Crystal record: RbCuHgO2 (I4mm)

This crystal was modelled from RbLiHgO2 (I4mm; itself made from Rb2HgO2 by substitution) by replacing Li by Cu.

Structure relaxed by PBE in the program VASP. Relaxed separately: the machine-learned potential SevenNet-l3i5.

Computing times, on virtual CPUs of a shared server
Method | k-points | One run
PBE (VASP) | 8×8×8 | 1.7 min on 1 CPU
SevenNet-l3i5 | n/a | under 1 s on 1 CPU
One run is the wall time to compute the 5-atom cell from scratch, at fixed geometry with those k-points, plus any analysis of its bands, orbitals and charges, which differs between methods.

A machine-learned potential finds that this structure, once disturbed, distorts and gains at least 349 meV per atom. Spin-orbit coupling is left out of the properties listed below, though the crystal holds Hg.

The crystal is tetragonal (I4mm). Its primitive cell in POSCAR format:
RbCuHgO2
1.0
0 -4.0103 0
-4.0103 0 0
2.0051 -2.0051 -6.6632
Cu O Rb Hg
1 2 1 1
Direct
0.3046 0.6954 0.3909
0.859 0.141 0.2821
0.1613 0.8387 0.6773
0.6674 0.3326 0.6652
0.0078 0.9922 0.9845

Rb has 5 O at 2.55 to 2.84 Å.

Property | PBE | SevenNet-l3i5
Band gap (eV) | 0.06 | n/a
Formation energy (eV/atom) | −0.275 | −0.334
Volume per atom (Å³) | 21.43 | 22.08
Highest TO phonon at Γ (cm⁻¹) | 606 | 731

At 0 K, PBE finds it unstable, with imaginary vibration at the zone centre (down to 174i cm⁻¹).